BaCaRu2O6 (Amm2)

This crystal was modelled from BaCaTi2O6 (Cm; itself made from BaTiO3 by substitution) by replacing Ti by Ru.

How was it computed?
We optimised the atoms and lattice with plane-wave PBE in VASP, keeping the symmetry. For comparison we relaxed it with the machine-learned potential SevenNet-0 and revTPSS (VASP).

Computing times, on virtual CPUs of a shared server
Method | k-points | One run
PBE (VASP) | 8×8×4 | 3.9 min on 4 CPUs
revTPSS (VASP) | 8×8×4 | 4.1 min on 16 CPUs
SevenNet-0 | n/a | under 1 s on 1 CPU
One run is the wall time to compute the 10-atom cell from scratch, at fixed geometry with those k-points, plus any analysis of its bands, orbitals and charges, which differs between methods.

A machine-learned potential finds that this structure, once disturbed, distorts and gains at least 40 meV per atom. The density of states is a broadened average over interpolated bands, and can be 20% or more from the value at the Fermi level itself. PBE often misses the gap of magnetic compounds like this one. The spins were started parallel, and another order may lie lower.

Where are the atoms?
The crystal is orthorhombic (Amm2). Its primitive cell in extended XYZ format, in Å:
10
Lattice="0 -2.8113 2.8291 0 2.8113 2.8291 -7.9394 0 0" pbc="T T T"
O -6.096 -1.423 4.179
O -3.993 0 2.802
O -6.096 1.423 4.179
O -1.889 -1.423 4.179
O -0.023 0 2.656
O -1.889 1.423 4.179
Ca -0.023 0 0.201
Ru -6.015 0 2.81
Ru -1.971 0 2.81
Ba -3.993 0 5.629

What does the calculation predict?
Method | Formation energy (eV/atom) | Spin moment per atom (μB) | Volume per atom (Å³) | Density of states at E_F (states/eV per atom)
PBE | −1.746 | 0.37 | 12.63 | 0.46
SevenNet-0 | −1.729 | n/a | 12.88 | n/a
revTPSS | n/a | 0.39 | 12.48 | 0.34

It has no band gap in PBE, and the states at the Fermi level are mainly Ru d and O p.

What is known of its stability?
At 0 K, SevenNet-0 finds it unstable, with imaginary vibration at the zone centre (down to 67i cm⁻¹).